Relaxed structures: TiNbZnSn

In TiNbZnSn, one Sn atom in 8 was replaced by Sb or Pb. All runs used one cell of 32 atoms, in which the atoms and the lattice relaxed.

TiNbZnSn (Pmmm), relaxed in r2SCAN:
{"group": "Pmmm", "cell": {"a": 3.966, "b": 4.056, "c": 4.304}, "sites": [["Nb", "1f", 0.5, 0.5, 0], ["Sn", "1d", 0.5, 0, 0.5], ["Ti", "1a", 0, 0, 0], ["Zn", "1g", 0, 0.5, 0.5]]}

TiNbZnSn (Pmmm), relaxed in PBEsol:
{"group": "Pmmm", "cell": {"a": 3.932, "b": 4.027, "c": 4.266}, "sites": [["Nb", "1f", 0.5, 0.5, 0], ["Sn", "1d", 0.5, 0, 0.5], ["Ti", "1a", 0, 0, 0], ["Zn", "1g", 0, 0.5, 0.5]]}

Sb substituting for Sn in TiNbZnSn (Pmmm), 1 in 8, relaxed in r2SCAN:
{"group": "Fmmm", "cell": {"a": 8.597, "b": 15.84, "c": 16.278}, "sites": [["Nb", "16j", 0.25, 0.25, 0.1245], ["Nb", "16n", 0.2494, 0, 0.1252], ["Sb", "4a", 0, 0, 0], ["Sn", "4b", 0, 0, 0.5], ["Sn", "8c", 0, 0.25, 0.25], ["Sn", "8h", 0, 0.2497, 0.5], ["Sn", "8i", 0, 0, 0.2503], ["Ti", "16k", 0.25, 0.1251, 0.25], ["Ti", "16o", 0.2491, 0.1244, 0], ["Zn", "16m", 0, 0.1248, 0.3751], ["Zn", "16m", 0, 0.1263, 0.1265]]}

Sb substituting for Sn in TiNbZnSn (Pmmm), 1 in 8, relaxed in PBEsol:
{"group": "Fmmm", "cell": {"a": 8.517, "b": 15.672, "c": 16.201}, "sites": [["Nb", "16j", 0.25, 0.25, 0.1245], ["Nb", "16n", 0.2492, 0, 0.3748], ["Sb", "4b", 0, 0, 0.5], ["Sn", "4a", 0, 0, 0], ["Sn", "8c", 0, 0.25, 0.25], ["Sn", "8h", 0, 0.2496, 0], ["Sn", "8i", 0, 0, 0.2496], ["Ti", "16k", 0.25, 0.1251, 0.25], ["Ti", "16o", 0.2488, 0.1242, 0.5], ["Zn", "16m", 0, 0.1248, 0.1249], ["Zn", "16m", 0, 0.1263, 0.3736]]}

Pb substituting for Sn in TiNbZnSn (Pmmm), 1 in 8, relaxed in r2SCAN:
{"group": "Fmmm", "cell": {"a": 8.623, "b": 15.867, "c": 16.266}, "sites": [["Nb", "16j", 0.25, 0.25, 0.1249], ["Nb", "16n", 0.2482, 0, 0.3741], ["Pb", "4a", 0, 0, 0], ["Sn", "4b", 0, 0, 0.5], ["Sn", "8c", 0, 0.25, 0.25], ["Sn", "8h", 0, 0.2494, 0], ["Sn", "8i", 0, 0, 0.2493], ["Ti", "16k", 0.25, 0.1253, 0.25], ["Ti", "16o", 0.2484, 0.1254, 0.5], ["Zn", "16m", 0, 0.1252, 0.3749], ["Zn", "16m", 0, 0.1261, 0.1265]]}

Pb substituting for Sn in TiNbZnSn (Pmmm), 1 in 8, relaxed in PBEsol:
{"group": "Fmmm", "cell": {"a": 8.548, "b": 15.732, "c": 16.147}, "sites": [["Nb", "16j", 0.25, 0.25, 0.125], ["Nb", "16n", 0.2482, 0, 0.374], ["Pb", "4a", 0, 0, 0], ["Sn", "4b", 0, 0, 0.5], ["Sn", "8c", 0, 0.25, 0.25], ["Sn", "8h", 0, 0.2494, 0], ["Sn", "8i", 0, 0, 0.2493], ["Ti", "16k", 0.25, 0.1254, 0.25], ["Ti", "16o", 0.2484, 0.1255, 0.5], ["Zn", "16m", 0, 0.1252, 0.3749], ["Zn", "16m", 0, 0.1261, 0.1264]]}
